Relaxed structures: WSiC2

One point defect at a time was put into WSiC2: Si-on-C antisite (4-fold site); W vacancy; Si interstitial. The perfect cell has 32 atoms. Its lattice was held, and the atoms relaxed.

A neutral Si-on-C antisite (4-fold site) in WSiC2 (P63mc), 32-atom cell, relaxed in PBEsol (GPAW):
{"group": "P3m1", "cell": {"a": 6.177, "c": 11.185}, "sites": [["C", "1a", 0, 0, 0.0245], ["C", "1b", "1/3", "2/3", 0.7363], ["C", "1c", "2/3", "1/3", 0.2359], ["C", "3d", 0.0064, 0.5032, 0.0128], ["C", "3d", 0.1667, 0.3333, 0.2337], ["C", "3d", 0.346, 0.173, 0.7423], ["C", "3d", 0.5064, 0.0128, 0.5154], ["Si", "1a", 0, 0, 0.1907], ["Si", "1a", 0, 0, 0.5384], ["Si", "1a", 0, 0, 0.7549], ["Si", "3d", 0.0007, 0.5003, 0.6839], ["Si", "3d", 0.5008, 0.0016, 0.1868], ["W", "1b", "1/3", "2/3", 0.9263], ["W", "1c", "2/3", "1/3", 0.4274], ["W", "3d", 0.185, 0.3699, 0.4189], ["W", "3d", 0.3289, 0.1645, 0.9308]]}

A neutral Si interstitial in WSiC2 (P63mc), 32-atom cell, relaxed in PBEsol (GPAW):
{"group": "P3m1", "cell": {"a": 6.177, "c": 11.185}, "sites": [["C", "1a", 0, 0, 0.2303], ["C", "1b", "1/3", "2/3", 0.0023], ["C", "1b", "1/3", "2/3", 0.523], ["C", "1c", "2/3", "1/3", 0.725], ["C", "3d", 0.0013, 0.5006, 0.2272], ["C", "3d", 0.1693, 0.3387, 0.7445], ["C", "3d", 0.3278, 0.1639, 0.5215], ["C", "3d", 0.3505, 0.1752, 0.0125], ["Si", "1b", "1/3", "2/3", 0.1853], ["Si", "1b", "1/3", "2/3", 0.6857], ["Si", "1c", "2/3", "1/3", 0.5551], ["Si", "3d", 0.3138, 0.1569, 0.6934], ["Si", "3d", 0.3323, 0.1661, 0.1865], ["W", "1a", 0, 0, 0.4231], ["W", "1c", "2/3", "1/3", 0.92], ["W", "3d", 0.0248, 0.5124, 0.4139], ["W", "3d", 0.1605, 0.3209, 0.9301]]}
